Relaxed structures: Rh7In3

One point defect at a time was put into Rh7In3: Rh vacancy (site 4 of 4); In vacancy (next to 12 Rh). The perfect cell has 30 atoms. Its lattice was held, and the atoms relaxed.

Rh7In3 (P-1), relaxed in r2SCAN:
{"group": "P-1", "cell": {"a": 4.051, "b": 5.545, "c": 7.388, "alpha": 104.31, "beta": 105.91, "gamma": 90.0}, "sites": [["In", "1c", 0, 0.5, 0], ["In", "2i", 0.1937, 0.1118, 0.3874], ["Rh", "1a", 0, 0, 0], ["Rh", "2i", 0.2027, 0.6062, 0.4054], ["Rh", "2i", 0.4005, 0.1998, 0.8009], ["Rh", "2i", 0.4023, 0.6911, 0.8048]]}

Rh7In3 (P-1), relaxed in PBEsol:
{"group": "P-1", "cell": {"a": 4.025, "b": 5.517, "c": 7.344, "alpha": 104.08, "beta": 105.9, "gamma": 90.0}, "sites": [["In", "1c", 0, 0.5, 0], ["In", "2i", 0.194, 0.1105, 0.388], ["Rh", "1a", 0, 0, 0], ["Rh", "2i", 0.2026, 0.6045, 0.4053], ["Rh", "2i", 0.4008, 0.2001, 0.8015], ["Rh", "2i", 0.4019, 0.6914, 0.8041]]}

Rh7In3 (P-1), relaxed in r2SCAN+D3(BJ):
{"group": "P-1", "cell": {"a": 4.033, "b": 5.517, "c": 7.352, "alpha": 104.27, "beta": 105.92, "gamma": 90.0}, "sites": [["In", "1c", 0, 0.5, 0], ["In", "2i", 0.1939, 0.1115, 0.3878], ["Rh", "1a", 0, 0, 0], ["Rh", "2i", 0.2026, 0.6062, 0.4052], ["Rh", "2i", 0.4002, 0.1997, 0.8007], ["Rh", "2i", 0.4025, 0.6914, 0.8047]]}

A neutral Rh vacancy (site 4 of 4) in Rh7In3 (P-1), 30-atom cell, relaxed in r2SCAN:
29
Lattice="1.4289 -4.0509 -5.3575 -7.1047 2.0255 -0.005 1.4289 8.1018 -5.3575" pbc="T T T"
Rh -4.225 6.068 -10.629
Rh -3.334 4.06 -9.06
Rh -0.575 4.016 -8.697
In 2.128 -0.022 -7.982
In 2.057 4.174 -7.936
Rh -2.244 2.044 -7.477
Rh -2.331 6.055 -7.488
Rh 0.484 2.055 -7.031
Rh -3.972 -0.026 -6.413
Rh -3.978 4.059 -6.446
Rh -3.891 8.127 -6.354
In -1.096 8.004 -6.051
In -1.158 0.019 -6.004
In -1.085 4.124 -6.036
Rh 1.416 0.008 -5.333
Rh -5.659 6.065 -5.271
In -3.078 2.057 -4.794
In -3.058 6.047 -4.761
In -3.039 -2.02 -4.739
Rh -0.285 -2.034 -4.352
Rh -0.258 2.022 -4.288
Rh -0.212 6.08 -4.278
Rh -4.758 0.009 -3.694
Rh -4.752 4.023 -3.689
Rh -2.03 0.047 -3.327
Rh -1.992 4.046 -3.277
In 0.634 -0.089 -2.616
Rh -3.685 2.028 -2.147
Rh -0.957 1.995 -1.648

A neutral Rh vacancy (site 4 of 4) in Rh7In3 (P-1), 30-atom cell, relaxed in PBEsol:
29
Lattice="1.4099 -4.0251 -5.3335 -7.063 2.0125 -0.019 1.4099 8.0501 -5.3335" pbc="T T T"
Rh -4.217 6.029 -10.588
Rh -3.328 4.032 -9.03
Rh -0.596 3.989 -8.662
In 2.1 -0.021 -7.943
In 2.02 4.157 -7.896
Rh -2.243 2.032 -7.463
Rh -2.334 6.019 -7.481
Rh 0.459 2.043 -6.995
Rh -3.969 -0.029 -6.397
Rh -3.97 4.038 -6.431
Rh -3.881 8.074 -6.335
In -1.171 0.019 -5.977
In -1.089 4.109 -6.012
In -1.096 7.942 -6.026
Rh 1.394 0.01 -5.307
Rh -5.634 6.023 -5.256
In -3.064 2.048 -4.793
In -3.043 6.004 -4.757
In -3.021 -2.007 -4.738
Rh -0.285 -2.024 -4.343
Rh -0.26 2.01 -4.269
Rh -0.216 6.043 -4.247
Rh -4.733 0.013 -3.692
Rh -4.727 3.995 -3.68
Rh -2.03 0.051 -3.314
Rh -1.987 4.019 -3.259
In 0.617 -0.098 -2.599
Rh -3.665 2.011 -2.154
Rh -0.962 1.981 -1.646

A neutral Rh vacancy (site 4 of 4) in Rh7In3 (P-1), 30-atom cell, relaxed in r2SCAN+D3(BJ):
29
Lattice="1.4199 -4.0328 -5.3307 -7.0696 2.0164 -0.0075 1.4199 8.0657 -5.3307" pbc="T T T"
Rh -4.211 6.039 -10.586
Rh -3.317 4.044 -9.015
Rh -0.573 4.006 -8.647
In 2.115 -0.019 -7.946
In 2.049 4.15 -7.9
Rh -2.311 6.03 -7.452
Rh -2.235 2.034 -7.44
Rh 0.479 2.045 -6.996
Rh -3.956 -0.024 -6.385
Rh -3.957 4.04 -6.41
Rh -3.888 8.088 -6.328
In -1.157 0.016 -5.971
In -1.085 4.105 -6.001
In -1.1 7.973 -6.018
Rh 1.408 0.006 -5.307
Rh -5.632 6.043 -5.253
In -3.059 2.043 -4.771
In -3.028 -2.012 -4.725
In -3.04 6.025 -4.74
Rh -0.291 -2.025 -4.319
Rh -0.26 2.013 -4.268
Rh -0.214 6.055 -4.264
Rh -4.733 0.006 -3.681
Rh -4.727 4.008 -3.676
Rh -2.018 0.038 -3.306
Rh -1.984 4.029 -3.261
In 0.63 -0.088 -2.605
Rh -3.669 2.018 -2.138
Rh -0.954 1.988 -1.638

A neutral In vacancy (next to 12 Rh) in Rh7In3 (P-1), 30-atom cell, relaxed in r2SCAN:
{"group": "P-1", "cell": {"a": 6.867, "b": 7.388, "c": 9.818, "alpha": 85.03, "beta": 88.24, "gamma": 68.82}, "sites": [["In", "2i", 0.0195, 0.3873, 0.1388], ["In", "2i", 0.1657, 0.9979, 0.6665], ["In", "2i", 0.2976, 0.6116, 0.1896], ["In", "2i", 0.3594, 0.3857, 0.47], ["Rh", "1f", 0.5, 0, 0.5], ["Rh", "2i", 0.0337, 0.403, 0.6362], ["Rh", "2i", 0.0954, 0.1948, 0.4013], ["Rh", "2i", 0.1212, 0.1855, 0.9044], ["Rh", "2i", 0.1718, 0.9984, 0.1607], ["Rh", "2i", 0.2344, 0.7976, 0.4313], ["Rh", "2i", 0.2427, 0.805, 0.9317], ["Rh", "2i", 0.3149, 0.5913, 0.6987], ["Rh", "2i", 0.3691, 0.3835, 0.969], ["Rh", "2i", 0.4349, 0.1883, 0.7428], ["Rh", "2i", 0.4357, 0.1893, 0.2214]]}

A neutral In vacancy (next to 12 Rh) in Rh7In3 (P-1), 30-atom cell, relaxed in PBEsol:
{"group": "P-1", "cell": {"a": 6.829, "b": 7.344, "c": 9.759, "alpha": 84.92, "beta": 88.31, "gamma": 69.02}, "sites": [["In", "2i", 0.0209, 0.3877, 0.1382], ["In", "2i", 0.1651, 0.9981, 0.6669], ["In", "2i", 0.2967, 0.6112, 0.1906], ["In", "2i", 0.3607, 0.3861, 0.4694], ["Rh", "1f", 0.5, 0, 0.5], ["Rh", "2i", 0.0345, 0.4031, 0.6353], ["Rh", "2i", 0.096, 0.1955, 0.4012], ["Rh", "2i", 0.1223, 0.1853, 0.9045], ["Rh", "2i", 0.1737, 0.9983, 0.1599], ["Rh", "2i", 0.2337, 0.7983, 0.4319], ["Rh", "2i", 0.2427, 0.8044, 0.932], ["Rh", "2i", 0.3131, 0.5916, 0.6994], ["Rh", "2i", 0.3704, 0.3846, 0.9684], ["Rh", "2i", 0.4347, 0.1891, 0.7427], ["Rh", "2i", 0.4367, 0.188, 0.221]]}

A neutral In vacancy (next to 12 Rh) in Rh7In3 (P-1), 30-atom cell, relaxed in r2SCAN+D3(BJ):
{"group": "P-1", "cell": {"a": 6.833, "b": 7.352, "c": 9.772, "alpha": 85.0, "beta": 88.2, "gamma": 68.84}, "sites": [["In", "2i", 0.0198, 0.3879, 0.1385], ["In", "2i", 0.1655, 0.9979, 0.6666], ["In", "2i", 0.2972, 0.6112, 0.1899], ["In", "2i", 0.3597, 0.3861, 0.4697], ["Rh", "1f", 0.5, 0, 0.5], ["Rh", "2i", 0.0339, 0.4028, 0.6361], ["Rh", "2i", 0.0957, 0.195, 0.4011], ["Rh", "2i", 0.1211, 0.1856, 0.9044], ["Rh", "2i", 0.1725, 0.9984, 0.1604], ["Rh", "2i", 0.2346, 0.7974, 0.4314], ["Rh", "2i", 0.2423, 0.8045, 0.9317], ["Rh", "2i", 0.3147, 0.5914, 0.6988], ["Rh", "2i", 0.3695, 0.3833, 0.9689], ["Rh", "2i", 0.435, 0.1885, 0.7426], ["Rh", "2i", 0.4357, 0.1894, 0.2215]]}
